Relaxed structures: CoCu4Al5

In CoCu4Al5, every Co atom was replaced by Ru, Rh or Ir. Each began in the structure of CoCu4Al5, and the atoms and the lattice relaxed within its symmetry.

CoCu4Al5 (C2/m), relaxed in PBEsol (our DFT code):
{"group": "C2/m", "cell": {"a": 11.905, "b": 3.99, "c": 6.668, "beta": 122.87}, "sites": [["Al", "2d", 0, 0.5, 0.5], ["Al", "4i", 0.1188, 0.5, 0.2136], ["Al", "4i", 0.1447, 0, 0.8508], ["Co", "2a", 0, 0, 0], ["Cu", "4i", 0.1148, 0, 0.4479], ["Cu", "4i", 0.2391, 0.5, 0.7198]]}

CoCu4Al5 (C2/m), relaxed in HISS (our DFT code):
{"group": "C2/m", "cell": {"a": 11.939, "b": 3.985, "c": 6.664, "beta": 122.26}, "sites": [["Al", "2d", 0, 0.5, 0.5], ["Al", "4i", 0.1168, 0.5, 0.2042], ["Al", "4i", 0.1411, 0, 0.8512], ["Co", "2a", 0, 0, 0], ["Cu", "4i", 0.115, 0, 0.4489], ["Cu", "4i", 0.2386, 0.5, 0.7203]]}

CoCu4Al5 (C2/m), relaxed in HSE06 (our DFT code):
{"group": "C2/m", "cell": {"a": 11.984, "b": 4.001, "c": 6.701, "beta": 122.45}, "sites": [["Al", "2d", 0, 0.5, 0.5], ["Al", "4i", 0.1169, 0.5, 0.2061], ["Al", "4i", 0.1419, 0, 0.8508], ["Co", "2a", 0, 0, 0], ["Cu", "4i", 0.1151, 0, 0.4484], ["Cu", "4i", 0.2387, 0.5, 0.7211]]}

CoCu4Al5 (C2/m), relaxed in LDA (SIESTA):
{"group": "C2/m", "cell": {"a": 11.779, "b": 3.962, "c": 6.614, "beta": 122.93}, "sites": [["Al", "2d", 0, 0.5, 0.5], ["Al", "4i", 0.1185, 0.5, 0.2147], ["Al", "4i", 0.1452, 0, 0.8511], ["Co", "2a", 0, 0, 0], ["Cu", "4i", 0.1156, 0, 0.4484], ["Cu", "4i", 0.2393, 0.5, 0.7183]]}

RuCu4Al5 (C2/m), unstable to distortion according to a learned potential, relaxed in PBEsol (our DFT code):
{"group": "C2/m", "cell": {"a": 12.066, "b": 4.032, "c": 6.775, "beta": 122.56}, "sites": [["Al", "2d", 0, 0.5, 0.5], ["Al", "4i", 0.124, 0.5, 0.2237], ["Al", "4i", 0.1467, 0, 0.8477], ["Cu", "4i", 0.1189, 0, 0.4556], ["Cu", "4i", 0.2364, 0.5, 0.7204], ["Ru", "2a", 0, 0, 0]]}

RuCu4Al5 (C2/m), unstable to distortion according to a learned potential, relaxed in HISS (our DFT code):
{"group": "C2/m", "cell": {"a": 12.112, "b": 4.037, "c": 6.799, "beta": 122.24}, "sites": [["Al", "2d", 0, 0.5, 0.5], ["Al", "4i", 0.1224, 0.5, 0.2133], ["Al", "4i", 0.1431, 0, 0.846], ["Cu", "4i", 0.1204, 0, 0.4556], ["Cu", "4i", 0.2361, 0.5, 0.7235], ["Ru", "2a", 0, 0, 0]]}

RuCu4Al5 (C2/m), unstable to distortion according to a learned potential, relaxed in HSE06 (our DFT code):
{"group": "C2/m", "cell": {"a": 12.151, "b": 4.05, "c": 6.823, "beta": 122.33}, "sites": [["Al", "2d", 0, 0.5, 0.5], ["Al", "4i", 0.1221, 0.5, 0.2144], ["Al", "4i", 0.1437, 0, 0.8465], ["Cu", "4i", 0.1201, 0, 0.4556], ["Cu", "4i", 0.2362, 0.5, 0.7233], ["Ru", "2a", 0, 0, 0]]}

RhCu4Al5 (C2/m), relaxed in PBEsol (our DFT code):
{"group": "C2/m", "cell": {"a": 12.07, "b": 4.025, "c": 6.771, "beta": 122.78}, "sites": [["Al", "2d", 0, 0.5, 0.5], ["Al", "4i", 0.1248, 0.5, 0.2299], ["Al", "4i", 0.1495, 0, 0.8518], ["Cu", "4i", 0.1159, 0, 0.456], ["Cu", "4i", 0.2361, 0.5, 0.7179], ["Rh", "2a", 0, 0, 0]]}

RhCu4Al5 (C2/m), relaxed in HISS (our DFT code):
{"group": "C2/m", "cell": {"a": 12.107, "b": 4.04, "c": 6.775, "beta": 122.34}, "sites": [["Al", "2d", 0, 0.5, 0.5], ["Al", "4i", 0.1228, 0.5, 0.2215], ["Al", "4i", 0.148, 0, 0.8523], ["Cu", "4i", 0.1155, 0, 0.4562], ["Cu", "4i", 0.2361, 0.5, 0.7174], ["Rh", "2a", 0, 0, 0]]}

RhCu4Al5 (C2/m), relaxed in HSE06 (our DFT code):
{"group": "C2/m", "cell": {"a": 12.146, "b": 4.05, "c": 6.804, "beta": 122.46}, "sites": [["Al", "2d", 0, 0.5, 0.5], ["Al", "4i", 0.1227, 0.5, 0.2224], ["Al", "4i", 0.1481, 0, 0.8522], ["Cu", "4i", 0.1158, 0, 0.4561], ["Cu", "4i", 0.2361, 0.5, 0.7183], ["Rh", "2a", 0, 0, 0]]}

IrCu4Al5 (C2/m), relaxed in PBEsol (our DFT code):
{"group": "C2/m", "cell": {"a": 12.108, "b": 4.043, "c": 6.795, "beta": 123.1}, "sites": [["Al", "2d", 0, 0.5, 0.5], ["Al", "4i", 0.1253, 0.5, 0.2309], ["Al", "4i", 0.1494, 0, 0.851], ["Cu", "4i", 0.1164, 0, 0.4564], ["Cu", "4i", 0.2355, 0.5, 0.7187], ["Ir", "2a", 0, 0, 0]]}

IrCu4Al5 (C2/m), relaxed in HISS (our DFT code):
{"group": "C2/m", "cell": {"a": 12.147, "b": 4.06, "c": 6.801, "beta": 122.71}, "sites": [["Al", "2d", 0, 0.5, 0.5], ["Al", "4i", 0.1229, 0.5, 0.2209], ["Al", "4i", 0.1472, 0, 0.8506], ["Cu", "4i", 0.1164, 0, 0.4562], ["Cu", "4i", 0.2357, 0.5, 0.7193], ["Ir", "2a", 0, 0, 0]]}

IrCu4Al5 (C2/m), relaxed in HSE06 (our DFT code):
{"group": "C2/m", "cell": {"a": 12.185, "b": 4.07, "c": 6.828, "beta": 122.79}, "sites": [["Al", "2d", 0, 0.5, 0.5], ["Al", "4i", 0.1229, 0.5, 0.2222], ["Al", "4i", 0.1475, 0, 0.8508], ["Cu", "4i", 0.1166, 0, 0.4563], ["Cu", "4i", 0.2355, 0.5, 0.7197], ["Ir", "2a", 0, 0, 0]]}

IrCu4Al5 (C2/m), relaxed in LDA (SIESTA):
{"group": "C2/m", "cell": {"a": 11.987, "b": 4.025, "c": 6.74, "beta": 123.07}, "sites": [["Al", "2d", 0, 0.5, 0.5], ["Al", "4i", 0.1255, 0.5, 0.2328], ["Al", "4i", 0.1504, 0, 0.8514], ["Cu", "4i", 0.1167, 0, 0.4566], ["Cu", "4i", 0.2356, 0.5, 0.7165], ["Ir", "2a", 0, 0, 0]]}
